Computed properties of HfNbCl6 (Fm-3m)

This crystal was built from ZrTaCl6 (Fm-3m; itself made from ZrVF6 by substitution) by replacing Ta by Nb, then replacing Zr by Hf.

Method
We optimised the atoms and lattice with plane-wave PBEsol in VASP, keeping the symmetry. For comparison we relaxed it with the machine-learned potential SevenNet-0 and PBE (GPAW).

Computing times, on virtual CPUs of a shared server
Method | k-points | One run
PBEsol (VASP) | 7×7×7 | not given
PBE (GPAW) | 7×7×7 | 3.2 min on 2 CPUs
SCAN (VASP) | 7×7×7 | not given
SevenNet-0 | n/a | under 1 s on 1 CPU
One run is the wall time to compute the 8-atom cell from scratch, at fixed geometry with those k-points, plus any analysis of its bands, orbitals and charges, which differs between methods.

A machine-learned potential finds that this structure, once disturbed, distorts and gains at least 59 meV per atom. The density of states is a broadened average over interpolated bands, and can be 20% or more from the value at the Fermi level itself.

Structure
data_HfNbCl6
_symmetry_space_group_name_H-M 'Fm-3m'
_symmetry_Int_Tables_number 225
_cell_length_a 9.711
_cell_length_b 9.711
_cell_length_c 9.711
_cell_angle_alpha 90
_cell_angle_beta 90
_cell_angle_gamma 90
loop_
_atom_site_label
_atom_site_fract_x
_atom_site_fract_y
_atom_site_fract_z
Cl1 0 0 0.2504
Hf1 0 0 0
Nb1 0 0 0.5

Stability
At 0 K, local-orbital RPBE in the program SIESTA finds it unstable, with imaginary vibration at the zone centre (down to 45i cm⁻¹).

Properties
Property | Method and value
Formation energy (eV/atom) | PBEsol gives −1.362, SevenNet-0 gives −1.272
Volume per atom (Å³) | PBEsol gives 28.62, SevenNet-0 gives 30.22, PBE gives 29.93
Bulk modulus (GPa) | SevenNet-0 gives 36
Density of states at E_F (states/eV per atom) | PBEsol gives 0.66, PBE gives 0.74
Shear modulus (GPa) | SevenNet-0 gives 16
Debye temperature from elasticity (K) | SevenNet-0 gives 233
Highest phonon at Γ (cm⁻¹) | SevenNet-0 gives 356

It has no band gap in PBEsol, and the states at the Fermi level are mainly Nb d. Local-orbital RPBE in the program SIESTA disagrees on the Debye temperature from elasticity, giving 295 K.